CoTaO3 (R-3)

CoTaO3 was built from CoVO3 (P-1) by replacing V by Ta.

How was it computed?
Our DFT code relaxed the cell in r2SCAN, with our DFT code's soft PAW datasets, plane waves to 500 eV, Gaussian smearing of 0.1 eV. That geometry also served for the hybrid HSE06 (VASP). A copy was also relaxed with PBEsol (our DFT code) and the machine-learned potential PET-OMat-S.

Computing times, on virtual CPUs of a shared AMD EPYC server
Method | k-points | One run
r2SCAN (our DFT code) | 8×8×8 | 2 min on 1 CPU
PBEsol (our DFT code) | 8×8×8 | 76 s on 1 CPU
SCAN+rVV10 (VASP) | 8×8×8 | not given
r2SCAN+rVV10 (our DFT code) | 8×8×8 | 67 s on 2 CPUs
HSE06 (VASP) | 5×5×5 | not given
PET-OMat-S | n/a | under 1 s on 1 CPU
PBEsol+DMFT (w2dynamics) | 8×8×8 | not given
One run is the wall time to compute the 10-atom cell from scratch, at fixed geometry with those k-points, plus any analysis of its bands, orbitals and charges, which differs between methods. DMFT's k-points and times are for primitive cells, which can have fewer atoms, and one run covers its bands and all the iterations of its loop.

Bulk CoTaO3 was computed with parallel spins. At its relaxed geometry under PBEsol, the lower of two antiparallel starts ends within 15 meV per magnetic atom, so the true order is left open.

Where are the atoms?
data_CoTaO3
_symmetry_space_group_name_H-M 'R-3'
_symmetry_Int_Tables_number 148
_cell_length_a 5.316
_cell_length_b 5.316
_cell_length_c 13.585
_cell_angle_alpha 90
_cell_angle_beta 90
_cell_angle_gamma 120
loop_
_atom_site_label
_atom_site_fract_x
_atom_site_fract_y
_atom_site_fract_z
O1 0.331 0.0217 0.2455
Ta1 0 0 0.1576
Co1 0 0 0.3457

What does the calculation predict?
Property | r2SCAN | HSE06 | PBEsol | PET-OMat-S
Band gap (eV) | 1.05 | 1.89 | 0.24 | n/a
Formation energy (eV/atom) | −2.186 | n/a | −1.886 | n/a
Spin moment per atom (μB) | 0.40 | 0.40 | 0.40 | n/a
Volume per atom (Å³) | 11.08 | n/a | 10.73 | 11.64
Bulk modulus (GPa) | n/a | n/a | 162 | 126
Shear modulus (GPa) | n/a | n/a | 39 | 44
Debye temperature from elasticity (K) | n/a | n/a | 319 | 340
Highest TO phonon at Γ (cm⁻¹) | 651 | n/a | 613 | 654

In r2SCAN the valence edge is mainly Co d. The hybrid HSE06 in our DFT code has no result, as its electronic state failed the program's own checks. Dynamical mean-field theory (PBEsol+DMFT in w2dynamics; U = 8.1 eV and J = 0.88 eV on Co d; a static U of 8 eV on O p) describes the paramagnet at 600 K. Such results depend on U and J, and a gap is typically 0.6 eV off. The paramagnet is an insulator, whose states are 92% Co d just below the gap and 21% just above. It has a gap of about 2.7 eV and unscreened d moments of up to 1.9 μB.

What is known of its stability?
At 0 K, r2SCAN finds no imaginary vibration at the zone centre.